Relaxed structures: LiI

Biaxial strain was applied to LiI in the (0001) plane. Positive strain is tensile. The atoms and the rest of the lattice relaxed, so that the only stress is the imposed one.

LiI (P63mc), -0.75% biaxial strain in the (0001) plane, relaxed in PBEsol (Quantum ESPRESSO):
{"group": "P6_3mc", "cell": {"a": 4.462, "c": 7.321}, "sites": [["I", "2b", "1/3", "2/3", 0.3749], ["Li", "2b", "1/3", "2/3", 0.0001]]}

LiI (P63mc), -1.5% biaxial strain in the (0001) plane, relaxed in PBEsol (Quantum ESPRESSO):
{"group": "P6_3mc", "cell": {"a": 4.428, "c": 7.375}, "sites": [["I", "2b", "1/3", "2/3", 0.3733], ["Li", "2b", "1/3", "2/3", 0.0017]]}

LiI (P63mc), -2.25% biaxial strain in the (0001) plane, relaxed in PBEsol (Quantum ESPRESSO):
{"group": "P6_3mc", "cell": {"a": 4.394, "c": 7.429}, "sites": [["I", "2b", "1/3", "2/3", 0.3717], ["Li", "2b", "1/3", "2/3", 0.0033]]}

LiI (P63mc), -2.25% biaxial strain in the (0001) plane, other dimensions held, relaxed in PBEsol (Quantum ESPRESSO):
{"group": "P6_3mc", "cell": {"a": 4.394, "c": 7.265}, "sites": [["I", "2b", "1/3", "2/3", 0.374], ["Li", "2b", "1/3", "2/3", 0.001]]}
